Relaxed structures: MoZrS4

In MoZrS4, one S atom in 16 (next to 3 Mo) was replaced by As, Se or Bi. All runs used one cell of 24 atoms, in which the atoms and the lattice relaxed.

As substituting for S (next to 3 Mo) in MoZrS4 (P-6m2), 1 in 16, relaxed in PBE+D3(BJ) (VASP):
{"group": "P3m1", "cell": {"a": 6.72, "c": 11.777}, "sites": [["As", "1a", 0, 0, 0.8584], ["Mo", "1b", "1/3", "2/3", 0.9988], ["Mo", "3d", 0.3393, 0.1697, 0.0002], ["S", "1a", 0, 0, 0.1208], ["S", "1b", "1/3", "2/3", 0.3694], ["S", "1b", "1/3", "2/3", 0.6453], ["S", "3d", 0.0035, 0.5018, 0.1268], ["S", "3d", 0.3217, 0.1609, 0.6374], ["S", "3d", 0.3462, 0.1731, 0.3626], ["S", "3d", 0.5007, 0.0014, 0.8735], ["Zr", "1a", 0, 0, 0.4804], ["Zr", "3d", 0.0006, 0.5003, 0.5085]]}

Se substituting for S (next to 3 Mo) in MoZrS4 (P-6m2), 1 in 16, relaxed in PBE+D3(BJ) (VASP):
{"group": "P3m1", "cell": {"a": 6.69, "c": 12.066}, "sites": [["Mo", "1b", "1/3", "2/3", 0.002], ["Mo", "3d", 0.3373, 0.1687, 0.002], ["S", "1a", 0, 0, 0.1237], ["S", "1b", "1/3", "2/3", 0.3687], ["S", "1b", "1/3", "2/3", 0.6391], ["S", "3d", 0.0007, 0.5003, 0.1269], ["S", "3d", 0.3254, 0.1627, 0.6327], ["S", "3d", 0.3429, 0.1714, 0.3629], ["S", "3d", 0.5001, 0.0002, 0.8774], ["Se", "1a", 0, 0, 0.8642], ["Zr", "1a", 0, 0, 0.4828], ["Zr", "3d", 0.0005, 0.5002, 0.5045]]}

Bi substituting for S (next to 3 Mo) in MoZrS4 (P-6m2), 1 in 16, relaxed in PBE+D3(BJ) (VASP):
{"group": "P3m1", "cell": {"a": 6.747, "c": 11.916}, "sites": [["Bi", "1a", 0, 0, 0.8328], ["Mo", "1b", "1/3", "2/3", 0.0046], ["Mo", "3d", 0.3455, 0.1727, 0.0073], ["S", "1a", 0, 0, 0.1186], ["S", "1b", "1/3", "2/3", 0.3674], ["S", "1b", "1/3", "2/3", 0.6414], ["S", "3d", 0.0036, 0.5018, 0.1314], ["S", "3d", 0.3258, 0.1629, 0.6327], ["S", "3d", 0.345, 0.1725, 0.362], ["S", "3d", 0.5009, 0.0018, 0.881], ["Zr", "1a", 0, 0, 0.478], ["Zr", "3d", 0.0018, 0.5009, 0.5047]]}
